Relaxed structures: Ge7Si3C4

One point defect at a time was put into Ge7Si3C4: Ge-on-Si antisite (next to 3 Ge and 1 Si); Ge vacancy (site 3 of 7). The perfect cell has 42 atoms. Its lattice was held, and the atoms relaxed.

Ge7Si3C4 (Cm), relaxed in r2SCAN:
{"group": "Cm", "cell": {"a": 6.041, "b": 3.488, "c": 20.937, "beta": 95.52}, "sites": [["C", "2a", 0.0692, 0.5, 0.7072], ["C", "2a", 0.137, 0, 0.4108], ["C", "2a", 0.4026, 0, 0.2079], ["C", "2a", 0.4277, 0, 0.2831], ["Ge", "2a", 0.0372, 0.5, 0.611], ["Ge", "2a", 0.1051, 0, 0.3154], ["Ge", "2a", 0.186, 0.5, 0.0586], ["Ge", "2a", 0.2249, 0.5, 0.175], ["Ge", "2a", 0.3135, 0.5, 0.4402], ["Ge", "2a", 0.3525, 0.5, 0.5569], ["Ge", "2a", 0.4653, 0.5, 0.8958], ["Si", "2a", 0.0028, 0, 0.009], ["Si", "2a", 0.2446, 0, 0.7335], ["Si", "2a", 0.2819, 0, 0.8456]]}

Ge7Si3C4 (Cm), relaxed in PBEsol:
{"group": "Cm", "cell": {"a": 5.973, "b": 3.448, "c": 21.105, "beta": 95.41}, "sites": [["C", "2a", 0.0689, 0.5, 0.707], ["C", "2a", 0.1366, 0, 0.4098], ["C", "2a", 0.4032, 0, 0.2094], ["C", "2a", 0.4279, 0, 0.2835], ["Ge", "2a", 0.0372, 0.5, 0.6118], ["Ge", "2a", 0.1051, 0, 0.3153], ["Ge", "2a", 0.1874, 0.5, 0.0619], ["Ge", "2a", 0.2258, 0.5, 0.1771], ["Ge", "2a", 0.3129, 0.5, 0.4385], ["Ge", "2a", 0.3514, 0.5, 0.5544], ["Ge", "2a", 0.4657, 0.5, 0.8971], ["Si", "2a", 0.003, 0, 0.0089], ["Si", "2a", 0.244, 0, 0.7322], ["Si", "2a", 0.281, 0, 0.8431]]}

Ge7Si3C4 (Cm), relaxed in r2SCAN+D3(BJ):
{"group": "Cm", "cell": {"a": 6.007, "b": 3.468, "c": 20.894, "beta": 95.5}, "sites": [["C", "2a", 0.0692, 0.5, 0.7072], ["C", "2a", 0.137, 0, 0.4108], ["C", "2a", 0.4026, 0, 0.2079], ["C", "2a", 0.4277, 0, 0.2833], ["Ge", "2a", 0.0372, 0.5, 0.6111], ["Ge", "2a", 0.1051, 0, 0.3155], ["Ge", "2a", 0.1861, 0.5, 0.059], ["Ge", "2a", 0.2249, 0.5, 0.175], ["Ge", "2a", 0.3135, 0.5, 0.4402], ["Ge", "2a", 0.3523, 0.5, 0.5566], ["Ge", "2a", 0.4654, 0.5, 0.896], ["Si", "2a", 0.0028, 0, 0.0089], ["Si", "2a", 0.2445, 0, 0.7333], ["Si", "2a", 0.2818, 0, 0.8452]]}

A neutral Ge-on-Si antisite (next to 3 Ge and 1 Si) in Ge7Si3C4 (Cm), 42-atom cell, relaxed in r2SCAN:
42
Lattice="5.2316 -3.0205 0 -5.2316 -3.0205 0 1.7439 -1.0068 -20.84" pbc="T T T"
Ge 0.027 -4.043 -18.689
Ge 3.488 -3.996 -18.689
Ge 1.717 -1.022 -18.689
Ge -1.744 -3.02 -17.6
Si 1.744 -3.02 -17.619
Si 5.232 -3.021 -17.619
Si 1.743 -3.02 -15.278
Si 5.231 -3.02 -15.278
Si -1.745 -3.02 -15.247
C 1.743 -5.033 -14.727
C 0 -2.013 -14.727
C 3.487 -2.014 -14.727
Ge 1.741 -5.032 -12.722
Ge 0.001 -2.012 -12.722
Ge 3.487 -2.015 -12.722
Ge -3.487 -4.026 -11.599
Ge -0.002 -4.026 -11.599
Ge 3.487 -4.028 -11.599
Ge 0 -4.027 -9.17
Ge 3.487 -4.027 -9.17
Ge 1.743 -1.007 -9.17
C -1.744 -3.02 -8.56
C 1.743 -3.02 -8.56
C 5.231 -3.02 -8.56
Ge -1.744 -3.02 -6.573
Ge 1.744 -3.02 -6.573
Ge 5.232 -3.021 -6.573
C 1.744 -5.034 -5.904
C 0 -2.014 -5.904
C 3.488 -2.014 -5.904
C 1.744 -5.034 -4.338
C 0 -2.014 -4.338
C 3.488 -2.014 -4.338
Ge 0.001 -4.028 -3.654
Ge 3.488 -4.028 -3.654
Ge 1.744 -1.007 -3.654
Ge 0.002 -4.028 -1.231
Ge 3.489 -4.028 -1.231
Ge 1.746 -1.008 -1.231
Si -1.742 -3.022 -0.202
Si 1.746 -3.021 -0.202
Si 5.233 -3.022 -0.202

A neutral Ge-on-Si antisite (next to 3 Ge and 1 Si) in Ge7Si3C4 (Cm), 42-atom cell, relaxed in PBEsol:
42
Lattice="5.1725 -2.9863 0 -5.1725 -2.9863 0 1.7242 -0.9954 -21.0109" pbc="T T T"
Ge 0.029 -3.999 -18.87
Ge 3.448 -3.947 -18.87
Ge 1.694 -1.012 -18.87
Ge -1.725 -2.986 -17.694
Si 1.724 -2.986 -17.712
Si 5.172 -2.986 -17.712
Si 1.724 -2.986 -15.38
Si 5.173 -2.986 -15.38
Si -1.724 -2.986 -15.336
C 1.722 -4.976 -14.844
C 0.002 -1.99 -14.844
C 3.448 -1.993 -14.844
Ge 1.723 -4.977 -12.844
Ge 0.002 -1.99 -12.844
Ge 3.449 -1.993 -12.844
Ge -3.446 -3.981 -11.641
Ge -0.002 -3.981 -11.641
Ge 3.449 -3.984 -11.641
Ge 0.001 -3.982 -9.208
Ge 3.449 -3.981 -9.208
Ge 1.724 -0.996 -9.208
C -1.724 -2.987 -8.61
C 1.725 -2.987 -8.609
C 5.173 -2.987 -8.609
Ge -1.724 -2.987 -6.625
Ge 1.725 -2.987 -6.625
Ge 5.173 -2.987 -6.625
C 1.725 -4.978 -5.96
C 0.001 -1.991 -5.96
C 3.449 -1.991 -5.96
C 1.725 -4.978 -4.404
C 0.001 -1.991 -4.405
C 3.449 -1.991 -4.405
Ge 0.001 -3.982 -3.728
Ge 3.449 -3.982 -3.728
Ge 1.725 -0.996 -3.728
Ge -0.003 -3.98 -1.31
Ge 3.449 -3.98 -1.31
Ge 1.723 -0.997 -1.31
Si 0.001 -5.971 -0.202
Si -1.728 -2.984 -0.202
Si 1.723 -2.988 -0.202

A neutral Ge-on-Si antisite (next to 3 Ge and 1 Si) in Ge7Si3C4 (Cm), 42-atom cell, relaxed in r2SCAN+D3(BJ):
42
Lattice="5.202 -3.0034 0 -5.202 -3.0034 0 1.734 -1.0011 -20.7979" pbc="T T T"
Ge 0.026 -4.02 -18.655
Ge 3.468 -3.974 -18.655
Ge 1.707 -1.016 -18.655
Ge -1.734 -3.003 -17.555
Si 1.734 -3.003 -17.575
Si 5.202 -3.003 -17.575
Si -1.734 -3.003 -15.212
Si 1.734 -3.003 -15.245
Si 5.202 -3.003 -15.245
C 1.733 -5.005 -14.698
C 0 -2.002 -14.698
C 3.468 -2.003 -14.698
Ge 1.732 -5.004 -12.699
Ge 0.001 -2.001 -12.699
Ge 3.467 -2.004 -12.699
Ge -3.467 -4.003 -11.569
Ge -0.002 -4.003 -11.569
Ge 3.467 -4.006 -11.569
Ge 0 -4.004 -9.152
Ge 3.468 -4.004 -9.152
Ge 1.734 -1.001 -9.152
C -1.734 -3.003 -8.543
C 1.734 -3.003 -8.543
C 5.202 -3.003 -8.543
Ge -1.734 -3.003 -6.562
Ge 1.734 -3.003 -6.562
Ge 5.202 -3.003 -6.562
C 1.734 -5.006 -5.895
C 0 -2.002 -5.895
C 3.468 -2.002 -5.895
C 1.734 -5.006 -4.329
C 0 -2.002 -4.329
C 3.468 -2.002 -4.329
Ge 0.001 -4.005 -3.647
Ge 3.468 -4.005 -3.647
Ge 1.735 -1.001 -3.647
Ge 0.001 -4.005 -1.237
Ge 3.469 -4.005 -1.237
Ge 1.735 -1.002 -1.237
Si -1.733 -3.004 -0.199
Si 1.735 -3.004 -0.199
Si 5.203 -3.004 -0.199

A neutral Ge vacancy (site 3 of 7) in Ge7Si3C4 (Cm), 42-atom cell, relaxed in r2SCAN:
41
Lattice="5.2316 -3.0205 0 -5.2316 -3.0205 0 1.7439 -1.0068 -20.84" pbc="T T T"
Ge 3.488 -4.025 -18.719
Ge 1.742 -1.008 -18.719
Ge 0.002 -4.028 -18.594
Si 5.232 -3.052 -17.631
Si -1.772 -3.004 -17.641
Si 1.772 -3.005 -17.631
Si -1.752 -3.016 -15.308
Si 1.752 -3.016 -15.295
Si 5.232 -3.03 -15.295
C -1.741 -5.022 -14.758
C 1.75 -5.038 -14.757
C -0.009 -2.022 -14.758
Ge -1.74 -5.013 -12.749
Ge 1.757 -5.042 -12.748
Ge -0.016 -2.028 -12.749
Ge 0.024 -4.041 -11.561
Ge 3.489 -3.999 -11.57
Ge 1.72 -1.022 -11.57
Ge 3.486 -4.102 -9.072
Ge -3.423 -3.989 -9.072
Ge -0.067 -3.989 -9.069
C -1.746 -3.019 -8.635
C 1.743 -3.02 -8.535
C 5.23 -3.02 -8.535
Ge 1.744 -3.02 -6.564
Ge 5.231 -3.02 -6.564
C 1.344 -4.803 -5.792
C 3.487 -2.473 -5.793
C 0.398 -1.783 -5.793
C 1.681 -4.998 -4.432
C 3.488 -2.089 -4.432
C 0.065 -1.976 -4.432
Ge 3.488 -4.117 -3.696
Ge -3.41 -3.983 -3.696
Ge -0.077 -3.983 -3.698
Ge 3.488 -4.08 -1.245
Ge -3.442 -4.001 -1.245
Ge -0.043 -4.002 -1.247
Si 1.744 -3.02 -0.24
Si 5.231 -3.021 -0.24
Si -1.741 -3.022 -0.099

A neutral Ge vacancy (site 3 of 7) in Ge7Si3C4 (Cm), 42-atom cell, relaxed in PBEsol:
41
Lattice="5.1725 -2.9863 0 -5.1725 -2.9863 0 1.7242 -0.9954 -21.0109" pbc="T T T"
Ge 3.448 -3.977 -18.929
Ge 1.72 -0.998 -18.929
Ge 0.003 -3.984 -18.678
Si 5.172 -3.062 -17.721
Si -1.79 -2.949 -17.735
Si 1.789 -2.949 -17.721
Si -1.74 -2.977 -15.405
Si 1.738 -2.977 -15.387
Si 5.172 -3.003 -15.387
C -1.719 -4.964 -14.872
C 1.726 -4.978 -14.87
C -0.009 -2.002 -14.872
Ge 1.743 -4.988 -12.866
Ge -1.717 -4.944 -12.868
Ge -0.025 -2.014 -12.868
Ge 0.034 -4.001 -11.61
Ge 3.45 -3.943 -11.624
Ge 1.691 -1.016 -11.624
Ge 3.447 -4.047 -9.124
Ge -3.393 -3.948 -9.124
Ge -0.06 -3.947 -9.117
C -1.727 -2.985 -8.686
C 1.723 -2.985 -8.598
C 5.171 -2.986 -8.598
Ge 1.725 -2.986 -6.626
Ge 5.173 -2.988 -6.626
C 1.336 -4.753 -5.857
C 3.449 -2.439 -5.857
C 0.389 -1.768 -5.857
C 1.676 -4.949 -4.495
C 0.05 -1.963 -4.495
C 3.449 -2.048 -4.495
Ge 3.449 -4.056 -3.771
Ge -3.383 -3.945 -3.771
Ge -0.064 -3.945 -3.772
Ge 3.448 -4.088 -1.315
Ge -3.356 -3.928 -1.315
Ge -0.088 -3.931 -1.314
Si 1.726 -2.985 -0.275
Si 5.172 -2.988 -0.275
Si -1.721 -2.988 -0.001

A neutral Ge vacancy (site 3 of 7) in Ge7Si3C4 (Cm), 42-atom cell, relaxed in r2SCAN+D3(BJ):
41
Lattice="5.202 -3.0034 0 -5.202 -3.0034 0 1.734 -1.0011 -20.7979" pbc="T T T"
Ge 3.468 -4.002 -18.689
Ge 1.732 -1.003 -18.689
Ge 0.002 -4.006 -18.55
Si -1.766 -2.985 -17.601
Si 1.765 -2.985 -17.59
Si 5.202 -3.04 -17.59
Si -1.743 -2.998 -15.277
Si 1.743 -2.998 -15.262
Si 5.202 -3.014 -15.262
C -1.731 -4.994 -14.729
C 1.739 -5.009 -14.728
C -0.009 -2.011 -14.729
Ge -1.729 -4.984 -12.726
Ge 1.747 -5.013 -12.725
Ge -0.016 -2.017 -12.726
Ge 0.025 -4.019 -11.53
Ge 3.469 -3.976 -11.54
Ge 1.71 -1.016 -11.54
Ge 3.467 -4.077 -9.051
Ge -3.405 -3.967 -9.051
Ge -0.065 -3.967 -9.047
C -1.736 -3.002 -8.612
C 1.733 -3.003 -8.52
C 5.201 -3.003 -8.52
Ge 1.734 -3.003 -6.553
Ge 5.202 -3.004 -6.553
C 1.356 -4.787 -5.788
C 3.468 -2.438 -5.789
C 0.378 -1.784 -5.789
C 1.678 -4.973 -4.423
C 3.468 -2.069 -4.424
C 0.058 -1.969 -4.424
Ge 3.469 -4.094 -3.685
Ge -3.39 -3.96 -3.685
Ge -0.077 -3.96 -3.687
Ge -0.048 -3.977 -1.25
Ge 3.467 -4.062 -1.249
Ge -3.419 -3.975 -1.249
Si 1.734 -3.002 -0.241
Si 5.201 -3.004 -0.241
Si -1.732 -3.005 -0.087
